Relaxed structures: FeCo9

The amount of C in FeCo9 was varied, by putting it in place of one Co atom (site 2 of 5) in cells of 40 and 10 atoms. In each cell the atoms and the lattice relaxed.

FeCo9 (P-6m2), spin-polarized, relaxed in PBEsol:
{"group": "P-6m2", "cell": {"a": 2.454, "c": 19.993}, "sites": [["Co", "1c", "1/3", "2/3", 0], ["Co", "2g", 0, 0, 0.0993], ["Co", "2g", 0, 0, 0.2979], ["Co", "2h", "1/3", "2/3", 0.1985], ["Co", "2h", "1/3", "2/3", 0.3969], ["Fe", "1b", 0, 0, 0.5]]}

C substituting for Co (site 2 of 5) in FeCo9 (P-6m2), 2.78% C, spin-polarized, relaxed in PBEsol:
40
Lattice="4.9029 0.0174 0.0449 -2.4363 4.2369 -0.065 0.1797 -0.1965 19.9693" pbc="T T T"
Co -1.11 2.039 1.935
Co -2.335 4.154 1.894
Co 0.111 4.17 1.913
Co 1.338 2.04 1.951
Co 0.096 1.354 3.936
Co -1.122 3.473 3.897
Co 1.328 3.481 3.918
Co 2.55 1.364 3.952
Co 0.066 -0.043 5.932
Co -1.152 2.076 5.901
Co 1.302 2.084 5.921
Co 2.518 -0.033 5.955
Co 0.058 1.395 7.898
Co 2.509 1.401 7.924
Co -1.16 3.512 7.863
Co 1.289 3.52 7.885
Fe 2.476 0 9.995
Fe 4.919 0.018 10.003
Fe 1.255 2.121 9.975
Fe 3.708 2.138 9.987
Co 0.005 1.442 12.035
Co 2.475 1.457 12.01
Co -1.239 3.6 11.989
Co 1.267 3.57 12.041
Co 2.424 0.004 13.983
Co 1.247 2.108 13.953
Co 3.661 2.251 13.961
Co 4.803 0.179 14.285
Co 2.935 1.222 15.919
Co -1.141 3.622 15.935
Co 1.262 3.092 16.016
C 4.606 0.455 16.395
Co -0.775 1.839 17.787
Co 1.591 1.779 17.961
Co 2.712 3.92 18.006
Co 0.29 3.969 17.963
Co 0.317 1.117 19.925
Co -0.909 3.225 19.888
Co 1.531 3.228 19.942
Co 2.796 1.144 19.951

C substituting for Co (site 2 of 5) in FeCo9 (P-6m2), 11.1% C, spin-polarized, relaxed in PBEsol:
10
Lattice="2.4973 0 0 -1.2486 2.1627 0 0 0 18.416" pbc="T T T"
Co 0 0 1.552
Co 0 1.442 3.528
Co 0 0 5.49
Co 0 1.442 7.45
Fe 0 0 9.482
Co 0 1.442 11.499
Co 0 0 13.516
C 0 1.442 14.755
Co 0 0 15.994
Co 0 1.442 18.021

C substituting for Co (site 2 of 5) in FeCo9 (P-6m2), 11.1% C, spin-polarized, relaxed in r2SCAN:
10
Lattice="2.5178 0 0 -1.2589 2.1805 0 0 0 18.7157" pbc="T T T"
Co 0 0 1.548
Co 0 1.454 3.556
Co 0 0 5.556
Co 0 1.454 7.527
Fe 0 0 9.634
Co 0 1.454 11.744
Co 0 0 13.786
C 0 1.454 15.016
Co 0 0 16.265
Co 0 1.454 18.304

C substituting for Co (site 2 of 5) in FeCo9 (P-6m2), 11.1% C, spin-polarized, relaxed in HISS (doubtful):
10
Lattice="2.6453 0 0 -1.3227 2.2909 0 0 0 18.7105" pbc="T T T"
Co 0 0 1.531
Co 0 1.527 3.621
Co 0 0 5.586
Co 0 1.527 7.687
Fe 0 0 9.667
Co 0 1.527 11.656
Co 0 0 13.743
C 0 1.527 14.972
Co 0 0 16.175
Co 0 1.527 18.27
